Relaxed structures: VInF3

Biaxial strain was applied to VInF3 in the (111) plane. Positive strain is tensile. Indices refer to the conventional cell of the ordered crystal (Pm-3m). The atoms and the rest of the lattice relaxed, so that the only stress is the imposed one.

VInF3 (Pm-3m), spin-polarized, relaxed in WC (Quantum ESPRESSO):
{"group": "Pm-3m", "cell": {"a": 4.137}, "sites": [["F", "3c", 0, 0.5, 0.5], ["In", "1a", 0, 0, 0], ["V", "1b", 0.5, 0.5, 0.5]]}

VInF3 (Pm-3m), spin-polarized, relaxed in rMS-RPBEl (VASP):
{"group": "Pm-3m", "cell": {"a": 4.256}, "sites": [["F", "3c", 0, 0.5, 0.5], ["In", "1a", 0, 0, 0], ["V", "1b", 0.5, 0.5, 0.5]]}

VInF3 (Pm-3m), spin-polarized, relaxed in PBE0 (our DFT code):
{"group": "Pm-3m", "cell": {"a": 4.204}, "sites": [["F", "3c", 0, 0.5, 0.5], ["In", "1a", 0, 0, 0], ["V", "1b", 0.5, 0.5, 0.5]]}

VInF3 (Pm-3m), spin-polarized, relaxed in PBEsol+U (SIESTA):
{"group": "Pm-3m", "cell": {"a": 4.174}, "sites": [["F", "3c", 0, 0.5, 0.5], ["In", "1a", 0, 0, 0], ["V", "1b", 0.5, 0.5, 0.5]]}

VInF3 (Pm-3m), -1% biaxial strain in the (111) plane, spin-polarized, relaxed in HSE06 (our DFT code):
{"group": "R-3m", "cell": {"a": 5.891, "c": 7.376}, "sites": [["F", "9e", 0, 0.5, 0], ["In", "3a", 0, 0, 0], ["V", "3b", 0, 0, 0.5]]}

VInF3 (Pm-3m), -1% biaxial strain in the (111) plane, spin-polarized, relaxed in PBEsol (our DFT code):
{"group": "R-3m", "cell": {"a": 5.791, "c": 7.294}, "sites": [["F", "9e", 0, 0.5, 0], ["In", "3a", 0, 0, 0], ["V", "3b", 0, 0, 0.5]]}

VInF3 (Pm-3m), -1% biaxial strain in the (111) plane, spin-polarized, relaxed in r2SCAN (our DFT code):
{"group": "R-3m", "cell": {"a": 5.846, "c": 7.333}, "sites": [["F", "9e", 0, 0.5, 0], ["In", "3a", 0, 0, 0], ["V", "3b", 0, 0, 0.5]]}

VInF3 (Pm-3m), -1% biaxial strain in the (111) plane, spin-polarized, relaxed in PBE0 (our DFT code):
{"group": "R-3m", "cell": {"a": 5.886, "c": 7.371}, "sites": [["F", "9e", 0, 0.5, 0], ["In", "3a", 0, 0, 0], ["V", "3b", 0, 0, 0.5]]}

VInF3 (Pm-3m), -1% biaxial strain in the (111) plane, spin-polarized, relaxed in PBEsol+U (SIESTA):
{"group": "R-3m", "cell": {"a": 5.843, "c": 7.33}, "sites": [["F", "9e", 0, 0.5, 0], ["In", "3a", 0, 0, 0], ["V", "3b", 0, 0, 0.5]]}

VInF3 (Pm-3m), -2% biaxial strain in the (111) plane, spin-polarized, relaxed in HSE06 (our DFT code):
{"group": "R-3m", "cell": {"a": 5.831, "c": 7.466}, "sites": [["F", "9e", 0, 0.5, 0], ["In", "3a", 0, 0, 0], ["V", "3b", 0, 0, 0.5]]}

VInF3 (Pm-3m), -2% biaxial strain in the (111) plane, spin-polarized, relaxed in PBEsol (our DFT code):
{"group": "R-3m", "cell": {"a": 5.733, "c": 7.41}, "sites": [["F", "9e", 0, 0.5, 0], ["In", "3a", 0, 0, 0], ["V", "3b", 0, 0, 0.5]]}

VInF3 (Pm-3m), -2% biaxial strain in the (111) plane, spin-polarized, relaxed in r2SCAN (our DFT code):
{"group": "R-3m", "cell": {"a": 5.787, "c": 7.433}, "sites": [["F", "9e", 0, 0.5, 0], ["In", "3a", 0, 0, 0], ["V", "3b", 0, 0, 0.5]]}

VInF3 (Pm-3m), -2% biaxial strain in the (111) plane, spin-polarized, relaxed in PBE0 (our DFT code):
{"group": "R-3m", "cell": {"a": 5.827, "c": 7.461}, "sites": [["F", "9e", 0, 0.5, 0], ["In", "3a", 0, 0, 0], ["V", "3b", 0, 0, 0.5]]}

VInF3 (Pm-3m), -2% biaxial strain in the (111) plane, spin-polarized, relaxed in PBEsol+U (SIESTA):
{"group": "R-3m", "cell": {"a": 5.784, "c": 7.425}, "sites": [["F", "9e", 0, 0.5, 0], ["In", "3a", 0, 0, 0], ["V", "3b", 0, 0, 0.5]]}

VInF3 (Pm-3m), -3% biaxial strain in the (111) plane, spin-polarized, relaxed in HSE06 (our DFT code):
{"group": "R-3m", "cell": {"a": 5.772, "c": 7.556}, "sites": [["F", "9e", 0, 0.5, 0], ["In", "3a", 0, 0, 0], ["V", "3b", 0, 0, 0.5]]}

VInF3 (Pm-3m), -3% biaxial strain in the (111) plane, spin-polarized, relaxed in PBEsol (our DFT code):
{"group": "R-3m", "cell": {"a": 5.674, "c": 7.516}, "sites": [["F", "9e", 0, 0.5, 0], ["In", "3a", 0, 0, 0], ["V", "3b", 0, 0, 0.5]]}

VInF3 (Pm-3m), -3% biaxial strain in the (111) plane, spin-polarized, relaxed in r2SCAN (our DFT code):
{"group": "R-3m", "cell": {"a": 5.728, "c": 7.533}, "sites": [["F", "9e", 0, 0.5, 0], ["In", "3a", 0, 0, 0], ["V", "3b", 0, 0, 0.5]]}

VInF3 (Pm-3m), -3% biaxial strain in the (111) plane, spin-polarized, relaxed in WC (Quantum ESPRESSO):
{"group": "R-3m", "cell": {"a": 5.675, "c": 7.509}, "sites": [["F", "9e", 0, 0.5, 0], ["In", "3a", 0, 0, 0], ["V", "3b", 0, 0, 0.5]]}

VInF3 (Pm-3m), -3% biaxial strain in the (111) plane, spin-polarized, relaxed in rMS-RPBEl (VASP):
{"group": "R-3m", "cell": {"a": 5.838, "c": 7.661}, "sites": [["F", "9e", 0, 0.5, 0], ["In", "3a", 0, 0, 0], ["V", "3b", 0, 0, 0.5]]}

VInF3 (Pm-3m), -3% biaxial strain in the (111) plane, spin-polarized, relaxed in PBE0 (our DFT code):
{"group": "R-3m", "cell": {"a": 5.767, "c": 7.552}, "sites": [["F", "9e", 0, 0.5, 0], ["In", "3a", 0, 0, 0], ["V", "3b", 0, 0, 0.5]]}

VInF3 (Pm-3m), -3% biaxial strain in the (111) plane, spin-polarized, relaxed in PBEsol+U (SIESTA):
{"group": "R-3m", "cell": {"a": 5.725, "c": 7.529}, "sites": [["F", "9e", 0, 0.5, 0], ["In", "3a", 0, 0, 0], ["V", "3b", 0, 0, 0.5]]}

VInF3 (Pm-3m), -3% biaxial strain in the (111) plane, other dimensions held, spin-polarized, relaxed in HSE06 (our DFT code):
{"group": "R-3m", "cell": {"a": 5.772, "c": 7.287}, "sites": [["F", "9e", 0, 0.5, 0], ["In", "3a", 0, 0, 0], ["V", "3b", 0, 0, 0.5]]}

VInF3 (Pm-3m), -3% biaxial strain in the (111) plane, other dimensions held, spin-polarized, relaxed in PBEsol (our DFT code):
{"group": "R-3m", "cell": {"a": 5.674, "c": 7.165}, "sites": [["F", "9e", 0, 0.5, 0], ["In", "3a", 0, 0, 0], ["V", "3b", 0, 0, 0.5]]}

VInF3 (Pm-3m), -3% biaxial strain in the (111) plane, other dimensions held, spin-polarized, relaxed in r2SCAN (our DFT code):
{"group": "R-3m", "cell": {"a": 5.728, "c": 7.232}, "sites": [["F", "9e", 0, 0.5, 0], ["In", "3a", 0, 0, 0], ["V", "3b", 0, 0, 0.5]]}

VInF3 (Pm-3m), -3% biaxial strain in the (111) plane, other dimensions held, spin-polarized, relaxed in PBE0 (our DFT code):
{"group": "R-3m", "cell": {"a": 5.767, "c": 7.282}, "sites": [["F", "9e", 0, 0.5, 0], ["In", "3a", 0, 0, 0], ["V", "3b", 0, 0, 0.5]]}

VInF3 (Pm-3m), -3% biaxial strain in the (111) plane, other dimensions held, spin-polarized, relaxed in PBEsol+U (SIESTA):
{"group": "R-3m", "cell": {"a": 5.725, "c": 7.229}, "sites": [["F", "9e", 0, 0.5, 0], ["In", "3a", 0, 0, 0], ["V", "3b", 0, 0, 0.5]]}
